Relaxed structures: Ge3N4

In Ge3N4, one Ge atom in 12 was replaced by Sb or Bi. All runs used one cell of 28 atoms, in which the atoms and the lattice relaxed.

Sb substituting for Ge in Ge3N4 (P63/m), 1 in 12, relaxed in r2SCAN (VASP):
28
Lattice="0 0 -6.2656 8.1921 0.0353 0 4.0656 -6.9262 0" pbc="T T T"
N 6.63 -6.71 -5.481
N 4.042 -2.321 -5.483
N 7.06 -2.166 -5.463
Ge 2.338 -1.62 -5.477
Ge 5.487 -1.18 -5.477
Ge 4.4 -4.117 -5.436
N 11.028 -5.035 -5.321
Ge 6.782 -5.714 -3.916
Ge 9.944 -5.34 -3.916
N 8.253 -4.58 -3.916
N 5.398 -4.481 -3.916
Ge 7.914 -2.753 -3.916
N 1.457 -2.107 -3.916
N 5.407 -0.199 -3.916
N 11.028 -5.035 -2.511
N 6.63 -6.71 -2.351
Ge 4.4 -4.117 -2.396
N 7.06 -2.166 -2.369
Ge 2.338 -1.62 -2.355
Ge 5.487 -1.18 -2.355
N 4.042 -2.321 -2.349
Ge 6.619 -5.723 -0.783
Sb 9.95 -5.121 -0.783
N 5.148 -4.621 -0.783
N 7.992 -4.52 -0.783
Ge 7.851 -2.691 -0.783
N 1.442 -2.121 -0.783
N 5.479 -0.201 -0.783

Sb substituting for Ge in Ge3N4 (P63/m), 1 in 12, relaxed in PBEsol (VASP):
28
Lattice="0 0 -6.2594 8.1905 0.0345 0 4.0656 -6.9231 0" pbc="T T T"
N 6.619 -6.721 -5.475
N 4.042 -2.32 -5.475
N 7.052 -2.148 -5.458
Ge 2.333 -1.637 -5.47
Ge 5.476 -1.164 -5.472
Ge 4.418 -4.112 -5.429
N 11.047 -5.04 -5.316
Ge 6.794 -5.728 -3.912
Ge 9.95 -5.321 -3.912
N 8.252 -4.578 -3.912
N 5.428 -4.465 -3.912
Ge 7.893 -2.755 -3.912
N 1.452 -2.131 -3.912
N 5.382 -0.18 -3.912
N 11.047 -5.04 -2.508
Ge 4.418 -4.112 -2.395
N 7.052 -2.148 -2.366
Ge 2.333 -1.637 -2.354
Ge 5.476 -1.164 -2.352
N 6.619 -6.721 -2.349
N 4.042 -2.32 -2.349
Ge 6.625 -5.734 -0.782
Sb 9.953 -5.097 -0.782
N 5.164 -4.614 -0.782
N 7.985 -4.517 -0.782
Ge 7.832 -2.689 -0.782
N 1.445 -2.161 -0.782
N 5.456 -0.187 -0.782

Bi substituting for Ge in Ge3N4 (P63/m), 1 in 12, spin-polarized, relaxed in r2SCAN (VASP):
28
Lattice="0 0 -6.2775 8.2347 0.0376 0 4.0851 -6.9502 0" pbc="T T T"
N 6.652 -6.733 -5.492
N 4.059 -2.336 -5.475
N 7.109 -2.141 -5.46
Ge 2.355 -1.627 -5.484
Ge 5.508 -1.197 -5.48
Ge 4.441 -4.126 -5.43
N 11.145 -5.061 -5.276
Ge 6.837 -5.734 -3.923
Ge 10.011 -5.364 -3.923
N 8.317 -4.597 -3.923
N 5.477 -4.467 -3.923
Ge 7.963 -2.759 -3.923
N 1.469 -2.116 -3.923
N 5.415 -0.194 -3.923
N 11.145 -5.061 -2.571
N 6.652 -6.733 -2.354
Ge 4.441 -4.126 -2.417
N 4.059 -2.336 -2.372
N 7.109 -2.141 -2.387
Ge 2.355 -1.627 -2.362
Ge 5.508 -1.197 -2.367
Ge 6.616 -5.737 -0.785
Bi 9.984 -5.121 -0.785
N 5.135 -4.649 -0.785
N 7.921 -4.483 -0.785
Ge 7.868 -2.665 -0.785
N 1.459 -2.165 -0.785
N 5.466 -0.279 -0.785
